Crystal record: V6PdSi (Pm-3)

V6PdSi was derived from V6PtSi (Pm-3; itself made from Mo3Pt by substitution) by replacing Pt by Pd.

PBE: plane-wave DFT (VASP), gave the structure
MACE-MPA-0: machine-learned potential, relaxed for itself

Computing times, on virtual CPUs of a shared server
Method | k-points | One run
PBE (VASP) | 8×8×8 | 2.1 min on 1 CPU
MACE-MPA-0 | n/a | under 1 s on 1 CPU
One run is the wall time to compute the 8-atom cell from scratch, at fixed geometry with those k-points, plus any analysis of its bands, orbitals and charges, which differs between methods.

The density of states is a broadened average over interpolated bands, and can be 20% or more from the value at the Fermi level itself.

Property | PBE | MACE-MPA-0
Formation energy (eV/atom) | −0.282 | −0.302
Volume per atom (Å³) | 13.47 | 13.21
Bulk modulus (GPa) | n/a | 171
Density of states at E_F (states/eV per atom) | 1.71 | n/a

It has no band gap in PBE, and the states at the Fermi level are mainly V d.

At 0 K, MACE-MPA-0 finds no imaginary vibration in a supercell of 64 atoms.

data_V6PdSi
_symmetry_space_group_name_H-M 'Pm-3'
_symmetry_Int_Tables_number 200
_cell_length_a 4.759
_cell_length_b 4.759
_cell_length_c 4.759
_cell_angle_alpha 90
_cell_angle_beta 90
_cell_angle_gamma 90
loop_
_atom_site_label
_atom_site_fract_x
_atom_site_fract_y
_atom_site_fract_z
Si1 0 0 0
V1 0 0.2445 0.5
Pd1 0.5 0.5 0.5